Relaxed structures: Cr4S3OBr4

Biaxial strain was applied to a sheet of Cr4S3OBr4 in its plane. Positive strain is tensile. Only the atoms relaxed in the strained cells.

A sheet of Cr4S3OBr4, +0.5% biaxial strain in its plane, spin-polarized, relaxed in PBEsol (GPAW):
12
Lattice="-3.4353 4.5201 0 -3.4353 -4.5201 0 0 0 18.468" pbc="T T F"
Br -3.435 0 6.459
Br 0 0 6.459
Cr -1.718 -0.194 8.258
Cr -5.153 0.194 8.258
S -1.718 2.26 8.603
O -1.718 -2.26 8.906
S -3.435 0 9.805
S 0 0 9.805
Cr -3.352 -2.26 10.166
Cr -3.518 2.26 10.166
Br -1.718 2.26 11.883
Br -1.718 -2.26 12.04

A sheet of Cr4S3OBr4, +1% biaxial strain in its plane, spin-polarized, relaxed in PBEsol (GPAW):
12
Lattice="-3.4524 4.5426 0 -3.4524 -4.5426 0 0 0 18.468" pbc="T T F"
Br -3.452 0 6.469
Br 0 0 6.469
Cr -1.726 -0.193 8.264
Cr -5.179 0.193 8.264
S -1.726 2.271 8.603
O -1.726 -2.271 8.908
S -3.452 0 9.806
S 0 0 9.806
Cr -3.368 -2.271 10.159
Cr -3.537 2.271 10.159
Br -1.726 2.271 11.871
Br -1.726 -2.271 12.03

A sheet of Cr4S3OBr4, +2% biaxial strain in its plane, spin-polarized, relaxed in PBEsol (GPAW):
12
Lattice="-3.4866 4.5876 0 -3.4866 -4.5876 0 0 0 18.468" pbc="T T F"
Br -3.487 0 6.491
Br 0 0 6.491
Cr -1.743 -0.189 8.274
Cr -5.23 0.189 8.274
S -1.743 2.294 8.605
O -1.743 -2.294 8.913
S -3.487 0 9.806
S 0 0 9.806
Cr -3.399 -2.294 10.147
Cr -3.574 2.294 10.147
Br -1.743 2.294 11.848
Br -1.743 -2.294 12.008
